Relaxed structures: SnPt2S6

In SnPt2S6, every Pt atom was replaced by Ti or Nb. Each began in the structure of SnPt2S6, and the atoms and the lattice relaxed within its symmetry.

SnNb2S6 (P-3m1), held on the lattice of SnPt2S6, relaxed in PBE+D3(BJ):
{"group": "P-3m1", "cell": {"a": 3.605, "c": 15.314}, "sites": [["Nb", "2c", 0, 0, 0.1657], ["S", "2d", "1/3", "2/3", 0.0744], ["S", "2d", "1/3", "2/3", 0.4044], ["S", "2d", "1/3", "2/3", 0.7429], ["Sn", "1b", 0, 0, 0.5]]}
